Relaxed structures: Ba2RuRhGe2

A uniaxial stress strained Ba2RuRhGe2 along [100]. Positive strain is tensile. The atoms and the rest of the lattice relaxed, so that the only stress is the imposed one.

Ba2RuRhGe2 (P-4m2), relaxed in LDA (VASP):
{"group": "P-4m2", "cell": {"a": 4.267, "c": 7.946}, "sites": [["Ba", "2g", 0, 0.5, 0.3149], ["Ge", "2g", 0, 0.5, 0.8472], ["Rh", "1b", 0.5, 0.5, 0], ["Ru", "1a", 0, 0, 0]]}

Ba2RuRhGe2 (P-4m2), relaxed in SCAN+rVV10 (VASP):
{"group": "P-4m2", "cell": {"a": 4.294, "c": 8.394}, "sites": [["Ba", "2g", 0, 0.5, 0.3057], ["Ge", "2g", 0, 0.5, 0.8574], ["Rh", "1b", 0.5, 0.5, 0], ["Ru", "1a", 0, 0, 0]]}

Ba2RuRhGe2 (P-4m2), relaxed in r2SCAN (VASP) (doubtful: it relaxed to a cell whose proportions differ from the given one's by over 8%):
{"group": "P-4m2", "cell": {"a": 4.297, "c": 9.53}, "sites": [["Ba", "2g", 0, 0.5, 0.2835], ["Ge", "2g", 0, 0.5, 0.8751], ["Rh", "1b", 0.5, 0.5, 0], ["Ru", "1a", 0, 0, 0]]}

Ba2RuRhGe2 (P-4m2), relaxed in vdW-DF-C09 (SIESTA):
{"group": "P-4m2", "cell": {"a": 4.337, "c": 7.862}, "sites": [["Ba", "2g", 0, 0.5, 0.3174], ["Ge", "2g", 0, 0.5, 0.8409], ["Rh", "1b", 0.5, 0.5, 0], ["Ru", "1a", 0, 0, 0]]}

Ba2RuRhGe2 (P-4m2), -1% uniaxial strain along [100], relaxed in PBEsol (our DFT code):
{"group": "Pmm2", "cell": {"a": 4.248, "b": 4.302, "c": 8.376}, "sites": [["Ba", "1b", 0, 0.5, 0.3062], ["Ba", "1c", 0.5, 0, 0.694], ["Ge", "1b", 0, 0.5, 0.8543], ["Ge", "1c", 0.5, 0, 0.1456], ["Rh", "1d", 0.5, 0.5, 0.0011], ["Ru", "1a", 0, 0, 0.9988]]}

Ba2RuRhGe2 (P-4m2), -1% uniaxial strain along [100], relaxed in SCAN+rVV10 (VASP):
{"group": "Pmm2", "cell": {"a": 4.252, "b": 4.303, "c": 8.447}, "sites": [["Ba", "1b", 0, 0.5, 0.3054], ["Ba", "1c", 0.5, 0, 0.6944], ["Ge", "1b", 0, 0.5, 0.8578], ["Ge", "1c", 0.5, 0, 0.1423], ["Rh", "1d", 0.5, 0.5, 0.001], ["Ru", "1a", 0, 0, 0.9992]]}

Ba2RuRhGe2 (P-4m2), -1% uniaxial strain along [100], relaxed in HSE06 (our DFT code):
{"group": "Pmm2", "cell": {"a": 4.252, "b": 4.303, "c": 9.543}, "sites": [["Ba", "1b", 0, 0.5, 0.2823], ["Ba", "1c", 0.5, 0, 0.7178], ["Ge", "1b", 0, 0.5, 0.8775], ["Ge", "1c", 0.5, 0, 0.1225], ["Rh", "1d", 0.5, 0.5, 0.0009], ["Ru", "1a", 0, 0, 0.999]]}

Ba2RuRhGe2 (P-4m2), -0.5% uniaxial strain along [100], relaxed in PBEsol (our DFT code):
{"group": "Pmm2", "cell": {"a": 4.27, "b": 4.297, "c": 8.34}, "sites": [["Ba", "1b", 0, 0.5, 0.3065], ["Ba", "1c", 0.5, 0, 0.6936], ["Ge", "1b", 0, 0.5, 0.854], ["Ge", "1c", 0.5, 0, 0.146], ["Rh", "1d", 0.5, 0.5, 0.0006], ["Ru", "1a", 0, 0, 0.9994]]}

Ba2RuRhGe2 (P-4m2), -0.5% uniaxial strain along [100], relaxed in HSE06 (our DFT code):
{"group": "Pmm2", "cell": {"a": 4.273, "b": 4.299, "c": 9.52}, "sites": [["Ba", "1b", 0, 0.5, 0.2822], ["Ba", "1c", 0.5, 0, 0.7179], ["Ge", "1b", 0, 0.5, 0.8775], ["Ge", "1c", 0.5, 0, 0.1225], ["Rh", "1d", 0.5, 0.5, 0.0005], ["Ru", "1a", 0, 0, 0.9995]]}

Ba2RuRhGe2 (P-4m2), +0.5% uniaxial strain along [100], relaxed in PBEsol (our DFT code):
{"group": "Pmm2", "cell": {"a": 4.286, "b": 4.313, "c": 8.271}, "sites": [["Ba", "1b", 0, 0.5, 0.3072], ["Ba", "1c", 0.5, 0, 0.6929], ["Ge", "1b", 0, 0.5, 0.8532], ["Ge", "1c", 0.5, 0, 0.1467], ["Rh", "1d", 0.5, 0.5, 0.0005], ["Ru", "1a", 0, 0, 0.9994]]}

Ba2RuRhGe2 (P-4m2), +0.5% uniaxial strain along [100], relaxed in SCAN+rVV10 (VASP):
{"group": "Pmm2", "cell": {"a": 4.291, "b": 4.316, "c": 8.366}, "sites": [["Ba", "1b", 0, 0.5, 0.3057], ["Ba", "1c", 0.5, 0, 0.6941], ["Ge", "1b", 0, 0.5, 0.8575], ["Ge", "1c", 0.5, 0, 0.1425], ["Rh", "1d", 0.5, 0.5, 0.0005], ["Ru", "1a", 0, 0, 0.9997]]}

Ba2RuRhGe2 (P-4m2), +0.5% uniaxial strain along [100], relaxed in HSE06 (our DFT code):
{"group": "Pmm2", "cell": {"a": 4.29, "b": 4.316, "c": 9.478}, "sites": [["Ba", "1b", 0, 0.5, 0.282], ["Ba", "1c", 0.5, 0, 0.718], ["Ge", "1b", 0, 0.5, 0.8774], ["Ge", "1c", 0.5, 0, 0.1225], ["Rh", "1d", 0.5, 0.5, 0.0005], ["Ru", "1a", 0, 0, 0.9995]]}

Ba2RuRhGe2 (P-4m2), +1% uniaxial strain along [100], relaxed in PBEsol (our DFT code):
{"group": "Pmm2", "cell": {"a": 4.28, "b": 4.334, "c": 8.24}, "sites": [["Ba", "1b", 0, 0.5, 0.3075], ["Ba", "1c", 0.5, 0, 0.6927], ["Ge", "1b", 0, 0.5, 0.8529], ["Ge", "1c", 0.5, 0, 0.147], ["Rh", "1d", 0.5, 0.5, 0.0011], ["Ru", "1a", 0, 0, 0.9989]]}

Ba2RuRhGe2 (P-4m2), +1% uniaxial strain along [100], relaxed in LDA (VASP):
{"group": "Pmm2", "cell": {"a": 4.254, "b": 4.309, "c": 7.902}, "sites": [["Ba", "1b", 0, 0.5, 0.3153], ["Ba", "1c", 0.5, 0, 0.6849], ["Ge", "1b", 0, 0.5, 0.8467], ["Ge", "1c", 0.5, 0, 0.1532], ["Rh", "1d", 0.5, 0.5, 0.0011], ["Ru", "1a", 0, 0, 0.9988]]}

Ba2RuRhGe2 (P-4m2), +1% uniaxial strain along [100], relaxed in SCAN+rVV10 (VASP):
{"group": "Pmm2", "cell": {"a": 4.285, "b": 4.338, "c": 8.358}, "sites": [["Ba", "1b", 0, 0.5, 0.3053], ["Ba", "1c", 0.5, 0, 0.6944], ["Ge", "1b", 0, 0.5, 0.8575], ["Ge", "1c", 0.5, 0, 0.1425], ["Rh", "1d", 0.5, 0.5, 0.001], ["Ru", "1a", 0, 0, 0.9993]]}

Ba2RuRhGe2 (P-4m2), +1% uniaxial strain along [100], relaxed in r2SCAN (VASP):
{"group": "Pmm2", "cell": {"a": 4.288, "b": 4.341, "c": 9.45}, "sites": [["Ba", "1b", 0, 0.5, 0.2841], ["Ba", "1c", 0.5, 0, 0.716], ["Ge", "1b", 0, 0.5, 0.8745], ["Ge", "1c", 0.5, 0, 0.1254], ["Rh", "1d", 0.5, 0.5, 0.0009], ["Ru", "1a", 0, 0, 0.999]]}

Ba2RuRhGe2 (P-4m2), +1% uniaxial strain along [100], relaxed in HSE06 (our DFT code):
{"group": "Pmm2", "cell": {"a": 4.286, "b": 4.337, "c": 9.436}, "sites": [["Ba", "1b", 0, 0.5, 0.2823], ["Ba", "1c", 0.5, 0, 0.7177], ["Ge", "1b", 0, 0.5, 0.8772], ["Ge", "1c", 0.5, 0, 0.1227], ["Rh", "1d", 0.5, 0.5, 0.0009], ["Ru", "1a", 0, 0, 0.9991]]}

Ba2RuRhGe2 (P-4m2), +1% uniaxial strain along [100], relaxed in vdW-DF-C09 (SIESTA):
{"group": "Pmm2", "cell": {"a": 4.326, "b": 4.381, "c": 7.825}, "sites": [["Ba", "1b", 0, 0.5, 0.3176], ["Ba", "1c", 0.5, 0, 0.6825], ["Ge", "1b", 0, 0.5, 0.8405], ["Ge", "1c", 0.5, 0, 0.1595], ["Rh", "1d", 0.5, 0.5, 0.0008], ["Ru", "1a", 0, 0, 0.9992]]}

Ba2RuRhGe2 (P-4m2), +1% uniaxial strain along [100], other dimensions held, relaxed in PBEsol (our DFT code):
{"group": "Pmm2", "cell": {"a": 4.291, "b": 4.334, "c": 8.306}, "sites": [["Ba", "1b", 0, 0.5, 0.3055], ["Ba", "1c", 0.5, 0, 0.6947], ["Ge", "1b", 0, 0.5, 0.8544], ["Ge", "1c", 0.5, 0, 0.1455], ["Rh", "1d", 0.5, 0.5, 0.0008], ["Ru", "1a", 0, 0, 0.9991]]}

Ba2RuRhGe2 (P-4m2), +1% uniaxial strain along [100], other dimensions held, relaxed in SCAN+rVV10 (VASP):
{"group": "Pmm2", "cell": {"a": 4.295, "b": 4.338, "c": 8.387}, "sites": [["Ba", "1b", 0, 0.5, 0.3049], ["Ba", "1c", 0.5, 0, 0.695], ["Ge", "1b", 0, 0.5, 0.8586], ["Ge", "1c", 0.5, 0, 0.1414], ["Rh", "1d", 0.5, 0.5, 0.0007], ["Ru", "1a", 0, 0, 0.9994]]}

Ba2RuRhGe2 (P-4m2), +1% uniaxial strain along [100], other dimensions held, relaxed in HSE06 (our DFT code):
{"group": "Pmm2", "cell": {"a": 4.295, "b": 4.337, "c": 9.493}, "sites": [["Ba", "1b", 0, 0.5, 0.281], ["Ba", "1c", 0.5, 0, 0.7191], ["Ge", "1b", 0, 0.5, 0.8782], ["Ge", "1c", 0.5, 0, 0.1218], ["Rh", "1d", 0.5, 0.5, 0.0007], ["Ru", "1a", 0, 0, 0.9992]]}
